Computed properties of Ta6GaSi (Pm-3)

This crystal was modelled from Nb6GaSi (Pm-3) by replacing Nb by Ta.

The geometry is from PBEsol (420 eV cutoff) under symmetry constraints. Values from the hybrid HSE06, the machine-learned potential PET-OMat-S and the hybrid HISS follow a separate relaxation.

Computing times, on virtual CPUs of a shared AMD EPYC server
Method | k-points | One run
PBEsol | 8×8×8 | 28 s on 1 CPU
r2SCAN | 8×8×8 | 41 s on 1 CPU
HISS | 7×7×7 | 44 s on 6 CPUs
HSE06 | 7×7×7 | 47 s on 6 CPUs
PET-OMat-S | n/a | under 1 s on 1 CPU
One run is the wall time to compute the 8-atom cell from scratch, at fixed geometry with those k-points, plus any analysis of its bands, orbitals and charges, which differs between methods.

HSE06 tends to make a metal's bands too wide and its moments too large, so a GGA is often nearer to measurement. HISS tends to make a metal's bands too wide and its moments too large, so a GGA is often nearer to measurement. HISS is a doubly range-separated hybrid on PBE, with exact exchange only at middle range. The density of states is a broadened average over interpolated bands, and can be 20% or more from the value at the Fermi level itself.

The crystal is cubic (Pm-3). Its primitive cell in POSCAR format:
Ta6GaSi
1.0
5.1013 0 0
0 5.1013 0
0 0 5.1013
Si Ga Ta
1 1 6
Direct
0.5 0.5 0.5
0 0 0
0.2525 0 0.5
0.7475 0 0.5
0.5 0.2525 0
0.5 0.7475 0
0 0.5 0.2525
0 0.5 0.7475

At 0 K, PBEsol finds it unstable, with imaginary vibration at the zone centre (down to 39i cm⁻¹).

Property | PBEsol | HSE06 | PET-OMat-S | HISS
Formation energy (eV/atom) | −0.201 | −0.228 | −0.178 | n/a
Volume per atom (Å³) | 16.59 | 16.93 | 17.21 | 16.86
Bulk modulus (GPa) | n/a | n/a | 186 | n/a
Density of states at E_F (states/eV per atom) | 1.22 | 1.05 | n/a | 1.00
Highest phonon at Γ (cm⁻¹) | 244 | 235 | 233 | n/a

It has no band gap in PBEsol, and the states at the Fermi level are mainly Ta d. It has none in HISS or HSE06 either.